Ti2NbCu6Al3 (P4/mmm)

Ti2NbCu6Al3 was modelled from Ti2NbCo6Al3 (P4/mmm; itself made from TiCo2Al by substitution) by replacing Co by Cu.

How was it computed?
r2SCAN: meta-GGA DFT, gave the structure
PBEsol: plane-wave DFT, relaxed for itself
PET-OMat-S: machine-learned potential, relaxed for itself

Computing times, on virtual CPUs of a shared AMD EPYC server
Method | k-points | One run
r2SCAN | 12×12×2 | 80 s on 2 CPUs
PBEsol | 12×12×2 | 2 min on 1 CPU
r2SCAN (second run) | 12×12×2 | 1.7 min on 1 CPU
PET-OMat-S | n/a | under 1 s on 1 CPU
One run is the wall time to compute the 12-atom cell from scratch, at fixed geometry with those k-points, plus any analysis of its bands, orbitals and charges, which differs between methods.

r2SCAN tends to overstate a metal's moments. Bulk Ti2NbCu6Al3 was computed with parallel spins. At its relaxed geometry under PBEsol, one antiparallel start ends within 15 meV per magnetic atom, so the true order is left open. That test may not hold for r2SCAN, which finds much larger moments.

Where are the atoms?
The crystal is tetragonal (P4/mmm). Its primitive cell in POSCAR format:
Ti2NbCu6Al3
1.0
2.8604 0 0
0 2.8604 0
0 0 19.9993
Al Ti Cu Nb
3 2 6 1
Direct
0 0 0.6693
0 0 0
0 0 0.3307
0 0 0.8344
0 0 0.1656
0.5 0.5 0.7448
0.5 0.5 0.9245
0.5 0.5 0.0755
0.5 0.5 0.2552
0.5 0.5 0.4058
0.5 0.5 0.5942
0 0 0.5

What does the calculation predict?
Method | Formation energy (eV/atom) | Spin moment per atom (μB) | Volume per atom (Å³) | Bulk modulus (GPa)
r2SCAN | −0.210 | 0.15 | 13.64 | 145
PBEsol | −0.186 | 0.09 | 13.44 | 146
PET-OMat-S | −0.181 | n/a | 13.91 | 132

It has no band gap in r2SCAN. The hybrid HSE06 in a DFT program has no result, as its electronic state failed the program's own checks. The hybrid HSE03 in a DFT program has no result, as its electronic state failed the program's own checks.

What is known of its stability?
At 0 K, PBEsol finds no imaginary vibration at the zone centre.